Crystal record: BaSrN2Cl (P-1)

BaSrN2Cl was built from Sr2N2Cl (C2/c) by replacing 50% of the Sr by Ba in an ordered pattern.

Our DFT code relaxed the cell in r2SCAN, with our DFT code's soft PAW datasets, plane waves to 500 eV, Gaussian smearing of 0.1 eV. A copy was also relaxed with the hybrid HSE06 (our DFT code) and PBEsol (our DFT code).

Computing times, on virtual CPUs of a shared AMD EPYC server
Method | k-points | One run
r2SCAN (our DFT code) | 9×9×5 | 2.1 min on 2 CPUs
PBEsol (our DFT code) | 9×9×5 | 3 min on 1 CPU
r2SCAN+D3(BJ)-ATM (our DFT code) | 9×9×5 | 96 s on 2 CPUs
r2SCAN-L (VASP) | 9×9×5 | not given
HSE06 (our DFT code) | 9×9×5 | 68 s on 12 CPUs
One run is the wall time to compute the 10-atom cell from scratch, at fixed geometry with those k-points, plus any analysis of its bands, orbitals and charges, which differs between methods.

HSE06 tends to make a metal's bands too wide and its moments too large, so a GGA is often nearer to measurement. The density of states is a broadened average over interpolated bands, and can be 20% or more from the value at the Fermi level itself. A review of the runs doubts the band gap and density of states from HSE06 (our DFT code), as a missing or small moment may come from starting with too little spin, or none.

data_BaSrN2Cl
_symmetry_space_group_name_H-M 'P-1'
_symmetry_Int_Tables_number 2
_cell_length_a 4.209
_cell_length_b 7.007
_cell_length_c 7.806
_cell_angle_alpha 101.79
_cell_angle_beta 105.2
_cell_angle_gamma 90.04
loop_
_atom_site_label
_atom_site_fract_x
_atom_site_fract_y
_atom_site_fract_z
N1 0.4133 0.4721 0.5493
N2 0.8664 0.0242 0.4475
Cl1 0.2798 0.7226 0.0121
Ba1 0.3464 0.1521 0.2785
Sr1 0.051 0.3432 0.6941

At 0 K, r2SCAN finds no imaginary vibration at the zone centre. Its r2SCAN energy of mixing from Sr2N2Cl and Ba2N2Cl in the C2/c structure is +12 meV/atom.

Property | Method and value
Formation energy (eV/atom) | r2SCAN gives −1.396, HSE06 gives −1.184, PBEsol gives −1.312
Volume per atom (Å³) | r2SCAN gives 21.71, HSE06 gives 21.79, PBEsol gives 20.86
Bulk modulus (GPa) | PBEsol gives 46
Density of states within 0.4 eV of E_F (states/eV per atom) | r2SCAN gives 0.40, HSE06 gives 0.15, PBEsol gives 0.39
Shear modulus (GPa) | PBEsol gives 22
Debye temperature from elasticity (K) | PBEsol gives 262

It has no band gap in r2SCAN, and the states at the Fermi level are mainly N p. It has none in HSE06 either.